Relaxed structures: SnGe7

In SnGe7, one Sn atom in 4 was replaced by In, Tl or Bi. All runs used one cell of 32 atoms, in which the atoms and the lattice relaxed.

SnGe7 (C2/m), relaxed in HSE06:
{"group": "C2/m", "cell": {"a": 14.208, "b": 8.208, "c": 7.096, "beta": 109.45}, "sites": [["Ge", "4i", 0.0923, 0.5, 0.0471], ["Ge", "4i", 0.0926, 0, 0.0647], ["Ge", "4i", 0.149, 0, 0.4324], ["Ge", "8j", 0.0915, 0.2396, 0.5662], ["Ge", "8j", 0.1559, 0.2462, 0.9372], ["Sn", "4i", 0.1569, 0.5, 0.438]]}

In substituting for Sn in SnGe7 (C2/m), 1 in 4, relaxed in r2SCAN:
32
Lattice="0 -8.1768 0 -4.7301 4.0884 -6.6875 9.4775 4.0884 -6.6998" pbc="T T T"
Ge 5.858 0 -10.492
Ge 2.414 1.955 -10.486
Ge 2.414 6.222 -10.486
Sn 5.946 4.088 -10.45
Ge 4.699 -1.945 -9.605
Ge 1.285 0 -9.582
Ge 4.699 1.945 -9.605
Sn 1.189 4.088 -9.619
Ge -2.37 -2.076 -7.105
Ge 4.746 -2.014 -7.122
Ge 1.214 0 -7.134
Ge 4.746 2.014 -7.122
Ge -2.37 2.076 -7.105
Ge 8.311 4.088 -7.142
Ge 8.276 0 -7.032
Ge 1.169 4.088 -7.002
Ge 3.571 -4.088 -6.379
Ge -3.543 0 -6.367
Ge 7.123 -2.065 -6.274
Ge 0.011 -2.003 -6.262
Ge 3.536 0 -6.266
Ge 0.011 2.003 -6.262
Ge 7.123 2.065 -6.274
Ge -3.582 -4.088 -6.244
Sn 3.557 -4.088 -3.759
Ge 0.042 -1.979 -3.792
Ge 3.475 0 -3.808
Ge 0.042 1.979 -3.792
Ge 2.317 -6.232 -2.903
In -1.194 -4.088 -2.92
Ge 2.317 -1.944 -2.903
Ge -1.07 0 -2.9

In substituting for Sn in SnGe7 (C2/m), 1 in 4, relaxed in PBEsol:
32
Lattice="0 -8.1716 0 -4.7267 4.0858 -6.6817 9.4714 4.0858 -6.6944" pbc="T T T"
Ge 5.859 0 -10.483
Ge 2.412 1.955 -10.479
Ge 2.412 6.216 -10.479
Sn 5.943 4.086 -10.441
Ge 4.696 -1.945 -9.597
Ge 1.283 0 -9.574
Ge 4.696 1.945 -9.597
Sn 1.188 4.086 -9.609
Ge -2.367 -2.076 -7.098
Ge 4.744 -2.013 -7.116
Ge 1.213 0 -7.127
Ge 4.744 2.013 -7.116
Ge -2.367 2.076 -7.098
Ge 8.305 4.086 -7.137
Ge 8.271 0 -7.026
Ge 1.167 4.086 -6.992
Ge 3.569 -4.086 -6.376
Ge -3.539 0 -6.364
Ge 7.117 -2.064 -6.271
Ge 0.01 -2.001 -6.257
Ge 3.536 0 -6.262
Ge 0.01 2.001 -6.257
Ge 7.117 2.064 -6.271
Ge -3.579 -4.086 -6.24
Sn 3.554 -4.086 -3.756
Ge 0.039 -1.984 -3.788
Ge 3.474 0 -3.806
Ge 0.039 1.984 -3.788
Ge 2.314 -6.228 -2.9
In -1.194 -4.086 -2.916
Ge 2.314 -1.944 -2.9
Ge -1.067 0 -2.898

In substituting for Sn in SnGe7 (C2/m), 1 in 4, relaxed in HSE06:
32
Lattice="0 -8.1838 0 -4.7365 4.0919 -6.6996 9.492 4.0919 -6.7131" pbc="T T T"
Ge 5.868 0 -10.512
Ge 2.418 1.959 -10.506
Sn 5.953 4.092 -10.471
Ge 2.418 6.225 -10.506
Ge 4.706 -1.95 -9.622
Ge 1.285 0 -9.601
Ge 4.706 1.95 -9.622
Sn 1.192 4.092 -9.637
Ge 8.323 4.092 -7.154
Ge -2.374 -2.077 -7.117
Ge 4.754 -2.017 -7.135
Ge 1.216 0 -7.148
Ge 4.754 2.017 -7.135
Ge -2.374 2.077 -7.117
Ge 8.29 0 -7.047
Ge 1.172 4.092 -7.019
Ge 3.576 -4.092 -6.389
Ge -3.549 0 -6.375
Ge -3.587 -4.092 -6.256
Ge 7.132 -2.065 -6.285
Ge 0.01 -2.005 -6.276
Ge 3.543 0 -6.279
Ge 0.01 2.005 -6.276
Ge 7.132 2.065 -6.285
Sn 3.563 -4.092 -3.767
Ge 0.047 -1.98 -3.803
Ge 3.485 0 -3.816
Ge 0.047 1.98 -3.803
Ge 2.323 -6.236 -2.907
In -1.197 -4.092 -2.925
Ge 2.323 -1.948 -2.907
Ge -1.078 0 -2.903

Tl substituting for Sn in SnGe7 (C2/m), 1 in 4, relaxed in r2SCAN:
32
Lattice="0 -8.1774 0 -4.7368 4.0887 -6.697 9.4954 4.0887 -6.7125" pbc="T T T"
Ge 5.843 0 -10.516
Ge 2.417 1.955 -10.501
Sn 5.954 4.089 -10.47
Ge 2.417 6.222 -10.501
Ge 4.703 -1.95 -9.619
Ge 1.289 0 -9.599
Ge 4.703 1.95 -9.619
Sn 1.194 4.089 -9.635
Ge 1.22 0 -7.152
Ge 8.327 4.089 -7.151
Ge -2.374 -2.077 -7.115
Ge 4.754 -2.014 -7.133
Ge 4.754 2.014 -7.133
Ge -2.374 2.077 -7.115
Ge 8.293 0 -7.019
Ge 1.176 4.089 -7.016
Ge 3.579 -4.089 -6.39
Ge -3.544 0 -6.375
Ge -3.588 -4.089 -6.256
Ge 7.132 -2.068 -6.281
Ge 0.014 -2.002 -6.281
Ge 3.543 0 -6.276
Ge 0.014 2.002 -6.281
Ge 7.132 2.068 -6.281
Sn 3.566 -4.089 -3.767
Ge 0.064 -1.955 -3.812
Ge 3.489 0 -3.816
Ge 0.064 1.955 -3.812
Ge 2.33 -6.234 -2.906
Tl -1.2 -4.089 -2.923
Ge 2.33 -1.943 -2.906
Ge -1.084 0 -2.896

Tl substituting for Sn in SnGe7 (C2/m), 1 in 4, relaxed in PBEsol:
32
Lattice="0 -8.1706 0 -4.7327 4.0853 -6.6917 9.4859 4.0853 -6.7063" pbc="T T T"
Ge 5.844 0 -10.506
Ge 2.414 1.954 -10.494
Sn 5.948 4.085 -10.46
Ge 2.414 6.216 -10.494
Ge 4.698 -1.949 -9.609
Ge 1.286 0 -9.591
Ge 4.698 1.949 -9.609
Sn 1.193 4.085 -9.625
Ge -2.371 -2.076 -7.107
Ge 4.75 -2.012 -7.126
Ge 1.218 0 -7.146
Ge 4.75 2.012 -7.126
Ge -2.371 2.076 -7.107
Ge 8.318 4.085 -7.146
Ge 8.285 0 -7.014
Ge 1.172 4.085 -7.007
Ge 3.575 -4.085 -6.385
Ge -3.54 0 -6.372
Ge -3.585 -4.085 -6.251
Ge 7.124 -2.067 -6.277
Ge 0.012 -1.999 -6.276
Ge 3.54 0 -6.272
Ge 0.012 1.999 -6.276
Ge 7.124 2.067 -6.277
Sn 3.561 -4.085 -3.764
Ge 0.06 -1.959 -3.809
Ge 3.487 0 -3.814
Ge 0.06 1.959 -3.809
Ge 2.327 -6.229 -2.902
Tl -1.195 -4.085 -2.92
Ge 2.327 -1.941 -2.902
Ge -1.082 0 -2.896

Tl substituting for Sn in SnGe7 (C2/m), 1 in 4, relaxed in HSE06:
32
Lattice="0 -8.1796 0 -4.7432 4.0898 -6.7097 9.5079 4.0898 -6.725" pbc="T T T"
Ge 5.855 0 -10.537
Ge 2.42 1.958 -10.521
Sn 5.959 4.09 -10.49
Ge 2.42 6.222 -10.521
Sn 1.196 4.09 -9.653
Ge 4.709 -1.952 -9.636
Ge 1.288 0 -9.619
Ge 4.709 1.952 -9.636
Ge 1.222 0 -7.166
Ge 8.336 4.09 -7.161
Ge -2.377 -2.077 -7.128
Ge 4.761 -2.015 -7.147
Ge 4.761 2.015 -7.147
Ge -2.377 2.077 -7.128
Ge 8.306 0 -7.036
Ge 1.179 4.09 -7.034
Ge 3.583 -4.09 -6.399
Ge -3.549 0 -6.382
Ge -3.593 -4.09 -6.268
Ge 7.14 -2.067 -6.291
Ge 0.013 -2.004 -6.295
Ge 3.548 0 -6.289
Ge 0.013 2.004 -6.295
Ge 7.14 2.067 -6.291
Sn 3.573 -4.09 -3.776
Ge 0.067 -1.957 -3.823
Ge 3.497 0 -3.824
Ge 0.067 1.957 -3.823
Ge 2.335 -6.234 -2.91
Tl -1.206 -4.09 -2.925
Ge 2.335 -1.946 -2.91
Ge -1.094 0 -2.897

Bi substituting for Sn in SnGe7 (C2/m), 1 in 4, relaxed in r2SCAN:
32
Lattice="0 -8.2588 0 -4.755 4.1294 -6.7132 9.5021 4.1294 -6.7077" pbc="T T T"
Ge 5.751 0 -10.544
Ge 2.407 1.974 -10.508
Sn 5.931 4.129 -10.492
Ge 2.407 6.285 -10.508
Ge 4.693 -1.992 -9.606
Ge 1.279 0 -9.615
Ge 4.693 1.992 -9.606
Sn 1.183 4.129 -9.649
Ge 1.212 0 -7.155
Ge -2.383 -2.097 -7.13
Ge 4.736 -2.031 -7.119
Ge 4.736 2.031 -7.119
Ge -2.383 2.097 -7.13
Ge 8.338 4.129 -7.125
Ge 1.176 4.129 -7.022
Ge 8.291 0 -6.914
Ge 3.578 -4.129 -6.401
Ge -3.538 0 -6.408
Ge -3.583 -4.129 -6.294
Ge 7.116 -2.113 -6.28
Ge 0.008 -2.029 -6.321
Ge 3.534 0 -6.276
Ge 0.008 2.029 -6.321
Ge 7.116 2.113 -6.28
Sn 3.573 -4.129 -3.779
Ge 0.092 -1.881 -3.843
Ge 3.481 0 -3.812
Ge 0.092 1.881 -3.843
Ge 2.357 -6.287 -2.905
Bi -1.183 -4.129 -2.943
Ge 2.357 -1.972 -2.905
Ge -1.122 0 -2.881

Bi substituting for Sn in SnGe7 (C2/m), 1 in 4, relaxed in PBEsol:
32
Lattice="0 -8.2501 0 -4.7503 4.125 -6.7091 9.4869 4.125 -6.6994" pbc="T T T"
Ge 5.74 0 -10.534
Ge 2.401 1.973 -10.5
Sn 5.918 4.125 -10.487
Ge 2.401 6.277 -10.5
Ge 4.685 -1.992 -9.594
Ge 1.273 0 -9.605
Ge 4.685 1.992 -9.594
Sn 1.178 4.125 -9.64
Ge -2.38 -2.096 -7.124
Ge 4.728 -2.028 -7.11
Ge 1.207 0 -7.147
Ge 4.728 2.028 -7.11
Ge -2.38 2.096 -7.124
Ge 8.325 4.125 -7.114
Ge 1.172 4.125 -7.014
Ge 8.276 0 -6.903
Ge 3.573 -4.125 -6.398
Ge -3.532 0 -6.409
Ge -3.577 -4.125 -6.29
Ge 7.103 -2.112 -6.274
Ge 0.005 -2.028 -6.317
Ge 3.528 0 -6.269
Ge 0.005 2.028 -6.317
Ge 7.103 2.112 -6.274
Sn 3.567 -4.125 -3.777
Ge 0.09 -1.881 -3.841
Ge 3.473 0 -3.809
Ge 0.09 1.881 -3.841
Ge 2.354 -6.277 -2.899
Bi -1.183 -4.125 -2.94
Ge 2.354 -1.973 -2.899
Ge -1.127 0 -2.876

Bi substituting for Sn in SnGe7 (C2/m), 1 in 4, relaxed in HSE06:
32
Lattice="0 -8.2694 0 -4.7587 4.1347 -6.72 9.512 4.1347 -6.7161" pbc="T T T"
Ge 5.766 0 -10.553
Ge 2.411 1.979 -10.52
Sn 5.936 4.135 -10.505
Ge 2.411 6.29 -10.52
Sn 1.187 4.135 -9.66
Ge 4.701 -1.996 -9.618
Ge 1.279 0 -9.626
Ge 4.701 1.996 -9.618
Ge 1.212 0 -7.162
Ge -2.384 -2.099 -7.137
Ge 4.741 -2.035 -7.127
Ge 4.741 2.035 -7.127
Ge -2.384 2.099 -7.137
Ge 8.346 4.135 -7.131
Ge 1.178 4.135 -7.032
Ge 8.299 0 -6.931
Ge 3.581 -4.135 -6.405
Ge -3.541 0 -6.413
Ge -3.584 -4.135 -6.3
Ge 7.124 -2.114 -6.288
Ge 0.008 -2.032 -6.327
Ge 3.539 0 -6.284
Ge 0.008 2.032 -6.327
Ge 7.124 2.114 -6.288
Sn 3.576 -4.135 -3.783
Ge 0.089 -1.885 -3.846
Ge 3.486 0 -3.816
Ge 0.089 1.885 -3.846
Ge 2.36 -6.292 -2.909
Bi -1.179 -4.135 -2.948
Ge 2.36 -1.977 -2.909
Ge -1.128 0 -2.883
